Hexagonal Gd3Co2B6 from first principles

The starting structure is that of Gd3Mn2C6 (P63/m), with C replaced by B, and Mn replaced by Co.

VASP relaxed the atoms and the lattice in PBE+U, with PBE PAW potentials (B, Co, Gd), a 520 eV cutoff, Gaussian smearing of 0.1 eV, U = 6 eV on Gd f and 4×4×5 k-points along the computed cell's own vectors. The spins are collinear and spin–orbit coupling is left out, so no moment has an orbital part. An atom's moment is the part within a sphere round it, so the atoms' moments needn't add up to the cell's. In a test, a search of spin orders like the one below ended with antiparallel spins for three in four known antiferromagnets, and with parallel ones for seven in eight ferromagnets.

Computing times, on virtual CPUs of a shared server
Method | k-points | Work | Runs | Total CPU time
PBE+U (VASP) | 4×4×5 | 1 cell of 22 atoms, relaxed | 7 | 27 h
A total includes any relaxation, mostly from another method's geometry, and further runs for band edges, spin states, other properties or references, whose cells and meshes can differ.

The PBE+U formation energy is against the pure elements, each relaxed by the same method, and has no fitted corrections. In a test on known compounds, such values lay typically 0.05 eV per atom from measured enthalpies, and over 0.18 in one case of ten. It doesn't show whether the crystal is stable against other compounds.

The crystal is hexagonal, P63/m (No. 176), with a = 8.419 Å, c = 5.089 Å. These and the sites are of the conventional cell, and the computed one has 22 atoms.

Element | Site | Position | Spin moment in PBE+U (μB)
B | 6h | 0.0420, 0.2098, 1/4 | −0.01
B | 6h | 0.1344, 0.4299, 1/4 | −0.02
Co | 2b | 0, 0, 0 | 0.47
Co | 2c | 1/3, 2/3, 1/4 | 0.12
Gd | 6h | 0.3855, 0.3177, 1/4 | 6.91

Net spin moment of the 22-atom cell: PBE+U gives 44.42 μB
Formation energy: PBE+U gives −0.228 eV/atom
Volume: PBE+U gives 14.20 Å³ per atom

In PBE+U the state given has parallel spins, and no gap or one of under 0.1 eV. Its spins started with sizes of 2.5 μB on Co and 7 μB on Gd. The crystal was first relaxed from a start with the spin of Gd opposed to those of the 3d metals, and two other patterns of signs were then tried at that geometry. The lower lay 13 meV per atom of Gd below the first state, so it was relaxed in its turn and is the one given. The first had antiparallel spins that don't cancel, with a net moment of 42.20 μB for this cell. An order that wasn't tried may lie lower. The relaxation kept the symmetry of the atoms and their starting spins. Any distortions of under 0.02 Å were then averaged out.